Relaxed structures: GeBi2Sb2Te7

Shear strain was applied to GeBi2Sb2Te7 between [1-100] and [0001]. The strain is the decrease of the right angle between them, in hundredths of a radian. Only the atoms relaxed in the strained cells.

GeBi2Sb2Te7 (P3m1), +0.75% shear strain between [1-100] and [0001], relaxed in rev-vdW-DF2 (VASP):
{"group": "Cm", "cell": {"a": 7.528, "b": 4.346, "c": 23.83, "beta": 90.43}, "sites": [["Bi", "2a", 0.1684, 0.5, 0.6558], ["Bi", "2a", 0.3344, 0, 0.0848], ["Ge", "2a", 0.4997, 0.5, 0.4977], ["Sb", "2a", 0.1656, 0.5, 0.9154], ["Sb", "2a", 0.3312, 0, 0.3447], ["Te", "2a", 0.0002, 0, 0.9979], ["Te", "2a", 0.0031, 0, 0.7304], ["Te", "2a", 0.1661, 0.5, 0.4281], ["Te", "2a", 0.1691, 0.5, 0.1597], ["Te", "2a", 0.3312, 0, 0.8439], ["Te", "2a", 0.3342, 0, 0.568], ["Te", "2a", 0.497, 0.5, 0.2734]]}

GeBi2Sb2Te7 (P3m1), +1.5% shear strain between [1-100] and [0001], relaxed in rev-vdW-DF2 (VASP):
{"group": "Cm", "cell": {"a": 7.528, "b": 4.346, "c": 23.83, "beta": 90.86}, "sites": [["Bi", "2a", 0.1698, 0.5, 0.6558], ["Bi", "2a", 0.3354, 0, 0.0848], ["Ge", "2a", 0.4993, 0.5, 0.4977], ["Sb", "2a", 0.1646, 0.5, 0.9154], ["Sb", "2a", 0.3291, 0, 0.3448], ["Te", "2a", 0.0005, 0, 0.9979], ["Te", "2a", 0.0059, 0, 0.7304], ["Te", "2a", 0.1655, 0.5, 0.4281], ["Te", "2a", 0.1715, 0.5, 0.1597], ["Te", "2a", 0.3292, 0, 0.844], ["Te", "2a", 0.3351, 0, 0.5679], ["Te", "2a", 0.4942, 0.5, 0.2735]]}

GeBi2Sb2Te7 (P3m1), +2.25% shear strain between [1-100] and [0001], relaxed in rev-vdW-DF2 (VASP):
{"group": "Cm", "cell": {"a": 7.528, "b": 4.346, "c": 23.831, "beta": 91.29}, "sites": [["Bi", "2a", 0.1713, 0.5, 0.6556], ["Bi", "2a", 0.3365, 0, 0.0847], ["Ge", "2a", 0.4989, 0.5, 0.4977], ["Sb", "2a", 0.1638, 0.5, 0.9154], ["Sb", "2a", 0.327, 0, 0.3449], ["Te", "2a", 0.0007, 0, 0.9979], ["Te", "2a", 0.0087, 0, 0.7302], ["Te", "2a", 0.1647, 0.5, 0.4282], ["Te", "2a", 0.174, 0.5, 0.1596], ["Te", "2a", 0.3274, 0, 0.8441], ["Te", "2a", 0.3356, 0, 0.5679], ["Te", "2a", 0.4913, 0.5, 0.2737]]}
